CdHg2Zn3S6 (P3m1)

CdHg2Zn3S6 was built from CdHg2Zn3Te6 (P3m1; itself made from HgTe by substitution) by replacing Te by S.

r2SCAN: meta-GGA DFT (our DFT code), gave the structure
HSE06: hybrid DFT (our DFT code), at the r2SCAN geometry

Computing times, on virtual CPUs of a shared AMD EPYC server
Method | k-points | One run
r2SCAN (our DFT code) | 8×8×1 | 48 s on 1 CPU
TASK (GPAW) | 8×8×1 | not given
TM (VASP) | 8×8×1 | not given
HSE06 (our DFT code) | 4×4×1 | 69 s on 1 CPU
r2SCANh (our DFT code) | 4×4×1 | 88 s on 1 CPU
One run is the wall time to compute the 12-atom cell from scratch, at fixed geometry with those k-points, plus any analysis of its bands, orbitals and charges, which differs between methods.

Spin-orbit coupling is left out of the properties listed below, though the crystal holds Hg. The formation energy's elemental references include the S8 molecule. For the thermal conductivity, force constants were fitted to randomly displaced supercells, with k-meshes of their own, for the phonons' Boltzmann equation with three-phonon, four-phonon and isotope scattering. The crystal is perfect, ordered and at its 0 K volume, and conduction and scattering by electrons are left out. With r2SCAN or PBEsol, half of about 90 measured crystals came within a fifth and nine in ten within a factor of 2, not counting the softest and most anharmonic, for which no value is given. Heat that tunnels between modes is added, by Wigner's formula. Where vibrations are sensitive to thermal motion, as here, PBEsol has typically come out a sixth too low. A random alloy can conduct several times less than an ordered one, and tens of times less if its masses differ widely. A learned potential lacks long-range dipole forces, and is typically 10 to 25% from DFT.

data_CdHg2Zn3S6
_symmetry_space_group_name_H-M 'P3m1'
_symmetry_Int_Tables_number 156
_cell_length_a 3.967
_cell_length_b 3.967
_cell_length_c 19.842
_cell_angle_alpha 90
_cell_angle_beta 90
_cell_angle_gamma 120
loop_
_atom_site_label
_atom_site_fract_x
_atom_site_fract_y
_atom_site_fract_z
Zn1 0.6667 0.3333 0.3471
Zn2 0 0 0.5005
Zn3 0.3333 0.6667 0.6534
Cd1 0.6667 0.3333 0.8211
S1 0 0 0.1292
S2 0.3333 0.6667 0.3116
S3 0.6667 0.3333 0.4644
S4 0 0 0.6177
S5 0.3333 0.6667 0.7702
S6 0.6667 0.3333 0.9478
Hg1 0 0 0.0028
Hg2 0.3333 0.6667 0.1842

Method | Band gap (eV) | Formation energy (eV/atom) | Volume per atom (Å³) | Mean lattice thermal conductivity at 300 K (W/(m K))
r2SCAN | 0.70 | −0.676 | 22.54 | 1.29
HSE06 | 1.28 | n/a | n/a | n/a

In r2SCAN the gap is direct; the valence edge is mainly S p; the conduction edge is mainly Hg s and S s. PBEsol in our DFT code disagrees on the band gap, giving 0.32 eV. PBEsol+U in the program VASP disagrees on the band gap, giving 0.35 eV.

At 0 K, r2SCAN finds no imaginary vibration at the zone centre.